Relaxed structures: K3Ag2AuCl6

In K3Ag2AuCl6, every K atom was replaced by Na, Rb or Cs. Each began in the structure of K3Ag2AuCl6, and the atoms and the lattice relaxed within its symmetry.

K3Ag2AuCl6 (C2/m), relaxed in BEEF-vdW (VASP) (doubtful: it relaxed to a cell whose proportions differ from the given one's by over 8%):
{"group": "C2/m", "cell": {"a": 8.26, "b": 14.328, "c": 8.428, "beta": 109.88}, "sites": [["Ag", "4h", 0, 0.3352, 0.5], ["Au", "2c", 0, 0, 0.5], ["Cl", "4i", 0.0909, 0, 0.7916], ["Cl", "8j", 0.0989, 0.3349, 0.8005], ["K", "2b", 0, 0.5, 0], ["K", "4g", 0, 0.1693, 0]]}

K3Ag2AuCl6 (C2/m), relaxed in HSE06 (our DFT code):
{"group": "C2/m", "cell": {"a": 8.38, "b": 14.523, "c": 8.165, "beta": 110.21}, "sites": [["Ag", "4h", 0, 0.3357, 0.5], ["Au", "2c", 0, 0, 0.5], ["Cl", "4i", 0.095, 0, 0.797], ["Cl", "8j", 0.103, 0.3353, 0.8058], ["K", "2b", 0, 0.5, 0], ["K", "4g", 0, 0.1698, 0]]}

K3Ag2AuCl6 (C2/m), relaxed in rev-vdW-DF2 (CP2K):
{"group": "C2/m", "cell": {"a": 8.164, "b": 14.136, "c": 8.15, "beta": 109.51}, "sites": [["Ag", "4h", 0, 0.3365, 0.5], ["Au", "2c", 0, 0, 0.5], ["Cl", "4i", 0.0964, 0, 0.799], ["Cl", "8j", 0.1042, 0.3353, 0.8069], ["K", "2b", 0, 0.5, 0], ["K", "4g", 0, 0.1694, 0]]}

Na3Ag2AuCl6 (C2/m), relaxed in BEEF-vdW (VASP):
{"group": "C2/m", "cell": {"a": 7.319, "b": 12.649, "c": 8.013, "beta": 106.86}, "sites": [["Ag", "4h", 0, 0.3357, 0.5], ["Au", "2c", 0, 0, 0.5], ["Cl", "4i", 0.1004, 0, 0.8019], ["Cl", "8j", 0.1092, 0.3353, 0.8115], ["Na", "2b", 0, 0.5, 0], ["Na", "4g", 0, 0.1703, 0]]}

Na3Ag2AuCl6 (C2/m), relaxed in HSE06 (our DFT code):
{"group": "C2/m", "cell": {"a": 7.323, "b": 12.644, "c": 7.873, "beta": 107.02}, "sites": [["Ag", "4h", 0, 0.3372, 0.5], ["Au", "2c", 0, 0, 0.5], ["Cl", "4i", 0.1006, 0, 0.8024], ["Cl", "8j", 0.1105, 0.3359, 0.8119], ["Na", "2b", 0, 0.5, 0], ["Na", "4g", 0, 0.1712, 0]]}

Rb3Ag2AuCl6 (C2/m), relaxed in BEEF-vdW (VASP):
{"group": "C2/m", "cell": {"a": 8.754, "b": 15.106, "c": 8.457, "beta": 108.89}, "sites": [["Ag", "4h", 0, 0.3352, 0.5], ["Au", "2c", 0, 0, 0.5], ["Cl", "4i", 0.0978, 0, 0.7886], ["Cl", "8j", 0.1055, 0.335, 0.7969], ["Rb", "2b", 0, 0.5, 0], ["Rb", "4g", 0, 0.1691, 0]]}

Rb3Ag2AuCl6 (C2/m), relaxed in r2SCAN (our DFT code):
{"group": "C2/m", "cell": {"a": 8.8, "b": 15.073, "c": 8.14, "beta": 109.69}, "sites": [["Ag", "4h", 0, 0.3354, 0.5], ["Au", "2c", 0, 0, 0.5], ["Cl", "4i", 0.1027, 0, 0.7964], ["Cl", "8j", 0.1089, 0.3349, 0.8039], ["Rb", "2b", 0, 0.5, 0], ["Rb", "4g", 0, 0.169, 0]]}

Rb3Ag2AuCl6 (C2/m), relaxed in HSE06 (our DFT code):
{"group": "C2/m", "cell": {"a": 8.943, "b": 15.285, "c": 8.189, "beta": 109.88}, "sites": [["Ag", "4h", 0, 0.3356, 0.5], ["Au", "2c", 0, 0, 0.5], ["Cl", "4i", 0.1036, 0, 0.7953], ["Cl", "8j", 0.1092, 0.3353, 0.8035], ["Rb", "2b", 0, 0.5, 0], ["Rb", "4g", 0, 0.1694, 0]]}

Rb3Ag2AuCl6 (C2/m), relaxed in rev-vdW-DF2 (CP2K):
{"group": "C2/m", "cell": {"a": 8.772, "b": 15.065, "c": 8.189, "beta": 110.29}, "sites": [["Ag", "4h", 0, 0.3354, 0.5], ["Au", "2c", 0, 0, 0.5], ["Cl", "4i", 0.1006, 0, 0.7989], ["Cl", "8j", 0.1067, 0.3348, 0.8064], ["Rb", "2b", 0, 0.5, 0], ["Rb", "4g", 0, 0.169, 0]]}

Cs3Ag2AuCl6 (C2/m), relaxed in BEEF-vdW (VASP):
{"group": "C2/m", "cell": {"a": 9.374, "b": 16.17, "c": 8.542, "beta": 109.64}, "sites": [["Ag", "4h", 0, 0.3348, 0.5], ["Au", "2c", 0, 0, 0.5], ["Cl", "4i", 0.1004, 0, 0.7867], ["Cl", "8j", 0.1058, 0.3346, 0.7946], ["Cs", "2b", 0, 0.5, 0], ["Cs", "4g", 0, 0.1686, 0]]}

Cs3Ag2AuCl6 (C2/m), relaxed in r2SCAN (our DFT code):
{"group": "C2/m", "cell": {"a": 9.493, "b": 16.295, "c": 8.157, "beta": 110.75}, "sites": [["Ag", "4h", 0, 0.3348, 0.5], ["Au", "2c", 0, 0, 0.5], ["Cl", "4i", 0.1047, 0, 0.7974], ["Cl", "8j", 0.1099, 0.3346, 0.8046], ["Cs", "2b", 0, 0.5, 0], ["Cs", "4g", 0, 0.1687, 0]]}

Cs3Ag2AuCl6 (C2/m), relaxed in HSE06 (our DFT code):
{"group": "C2/m", "cell": {"a": 9.467, "b": 16.316, "c": 8.367, "beta": 111.28}, "sites": [["Ag", "4h", 0, 0.3348, 0.5], ["Au", "2c", 0, 0, 0.5], ["Cl", "4i", 0.098, 0, 0.7917], ["Cl", "8j", 0.1044, 0.3347, 0.7998], ["Cs", "2b", 0, 0.5, 0], ["Cs", "4g", 0, 0.169, 0]]}

Cs3Ag2AuCl6 (C2/m), relaxed in LDA (SIESTA):
{"group": "C2/m", "cell": {"a": 9.305, "b": 15.958, "c": 7.585, "beta": 113.0}, "sites": [["Ag", "4h", 0, 0.3345, 0.5], ["Au", "2c", 0, 0, 0.5], ["Cl", "4i", 0.1104, 0, 0.8239], ["Cl", "8j", 0.1145, 0.3344, 0.8275], ["Cs", "2b", 0, 0.5, 0], ["Cs", "4g", 0, 0.1684, 0]]}

Cs3Ag2AuCl6 (C2/m), relaxed in rev-vdW-DF2 (CP2K):
{"group": "C2/m", "cell": {"a": 9.421, "b": 16.223, "c": 8.266, "beta": 111.32}, "sites": [["Ag", "4h", 0, 0.3346, 0.5], ["Au", "2c", 0, 0, 0.5], ["Cl", "4i", 0.1011, 0, 0.7979], ["Cl", "8j", 0.1067, 0.3345, 0.8051], ["Cs", "2b", 0, 0.5, 0], ["Cs", "4g", 0, 0.1686, 0]]}

Rb3Ag2AuCl6 (C2/m), held on the lattice of K3Ag2AuCl6, relaxed in PBEsol (our DFT code) (doubtful):
{"group": "C2/m", "cell": {"a": 8.331, "b": 14.419, "c": 7.91, "beta": 110.45}, "sites": [["Ag", "4h", 0, 0.335, 0.5], ["Au", "2c", 0, 0, 0.5], ["Cl", "4i", 0.0988, 0, 0.8022], ["Cl", "8j", 0.1042, 0.3346, 0.8071], ["Rb", "2b", 0, 0.5, 0], ["Rb", "4g", 0, 0.1686, 0]]}

Rb3Ag2AuCl6 (C2/m), held on the lattice of K3Ag2AuCl6, relaxed in BEEF-vdW (VASP) (doubtful: it relaxed to a cell whose proportions differ from the given one's by over 8%):
{"group": "C2/m", "cell": {"a": 8.203, "b": 14.407, "c": 8.571, "beta": 112.92}, "sites": [["Ag", "4h", 0, 0.3342, 0.5], ["Au", "2c", 0, 0, 0.5], ["Cl", "4i", 0.0697, 0, 0.7864], ["Cl", "8j", 0.0774, 0.3341, 0.7943], ["Rb", "2b", 0, 0.5, 0], ["Rb", "4g", 0, 0.1681, 0]]}

Rb3Ag2AuCl6 (C2/m), held on the lattice of K3Ag2AuCl6, relaxed in r2SCAN (our DFT code):
{"group": "C2/m", "cell": {"a": 8.129, "b": 14.178, "c": 8.23, "beta": 110.79}, "sites": [["Ag", "4h", 0, 0.3351, 0.5], ["Au", "2c", 0, 0, 0.5], ["Cl", "4i", 0.0864, 0, 0.7925], ["Cl", "8j", 0.0928, 0.3344, 0.7991], ["Rb", "2b", 0, 0.5, 0], ["Rb", "4g", 0, 0.1682, 0]]}

Rb3Ag2AuCl6 (C2/m), held on the lattice of K3Ag2AuCl6, relaxed in HSE06 (our DFT code):
{"group": "C2/m", "cell": {"a": 8.377, "b": 14.531, "c": 8.177, "beta": 110.44}, "sites": [["Ag", "4h", 0, 0.3348, 0.5], ["Au", "2c", 0, 0, 0.5], ["Cl", "4i", 0.0933, 0, 0.7949], ["Cl", "8j", 0.0999, 0.3345, 0.8024], ["Rb", "2b", 0, 0.5, 0], ["Rb", "4g", 0, 0.1685, 0]]}

Rb3Ag2AuCl6 (C2/m), held on the lattice of K3Ag2AuCl6, relaxed in rev-vdW-DF2 (CP2K):
{"group": "C2/m", "cell": {"a": 8.118, "b": 14.213, "c": 8.221, "beta": 110.93}, "sites": [["Ag", "4h", 0, 0.3359, 0.5], ["Au", "2c", 0, 0, 0.5], ["Cl", "4i", 0.0862, 0, 0.7957], ["Cl", "8j", 0.0928, 0.3345, 0.8022], ["Rb", "2b", 0, 0.5, 0], ["Rb", "4g", 0, 0.1683, 0]]}
